Monoclinic Zr5NbC6 from first principles

The starting structure is a calculated one from the Alexandria database (agm006126097).

How was it computed?
r2SCAN: meta-GGA DFT (our DFT code), gave the structure
PBEsol: plane-wave DFT (our DFT code), relaxed for itself
PET-OMat-S: machine-learned potential, relaxed for itself

Computing times, on virtual CPUs of a shared AMD EPYC server
Method | k-points | One run
r2SCAN (our DFT code) | 6×6×6 | 79 s on 1 CPU
r2SCAN (VASP) | 6×6×6 | not given
PBEsol (our DFT code) | 6×6×6 | 40 s on 1 CPU
r2SCAN+SOC (our DFT code) | 6×6×6 | 3.6 min on 4 CPUs
HSE06 (our DFT code) | 6×6×6 | 2.1 min on 4 CPUs
PET-OMat-S | n/a | under 1 s on 1 CPU
One run is the wall time to compute the 12-atom cell from scratch, at fixed geometry with those k-points, plus any analysis of its bands, orbitals and charges, which differs between methods.

The formation energy's elemental references include diamond-cubic C. The density of states is a broadened average over interpolated bands, and can be 20% or more from the value at the Fermi level itself.

Where are the atoms?
The crystal is monoclinic (C2/m). Its primitive cell in extended XYZ format, in Å:
12
Lattice="2.8594 -4.9512 0.0014 2.8594 4.9512 0.0014 -1.9066 0 5.3885" pbc="T T T"
C 0.038 0 4.021
C 3.775 0 1.371
C 2.84 -1.618 4.018
C 0.972 1.618 1.373
C 0.972 -1.618 1.373
C 2.84 1.618 4.018
Zr 0 0 0
Zr 2.859 -1.65 0.001
Zr 2.859 1.65 0.001
Zr 1.906 -3.303 2.696
Zr 1.906 3.303 2.696
Nb 1.906 0 2.696

What does the calculation predict?
Formation energy (eV/atom): r2SCAN gives −1.022, PBEsol gives −0.902, PET-OMat-S gives −0.869
Volume per atom (Å³): r2SCAN gives 12.72, PBEsol gives 12.39, PET-OMat-S gives 12.74
Bulk modulus (GPa): PBEsol gives 251, PET-OMat-S gives 231
Density of states within 0.4 eV of E_F (states/eV per atom): r2SCAN gives 0.18, PBEsol gives 0.21
Shear modulus (GPa): PBEsol gives 186, PET-OMat-S gives 161

It has no band gap in r2SCAN, and the states at the Fermi level are mainly C p and Zr d. It has none in HSE06 either.

What is known of its stability?
At 0 K, PBEsol finds no imaginary vibration at the zone centre.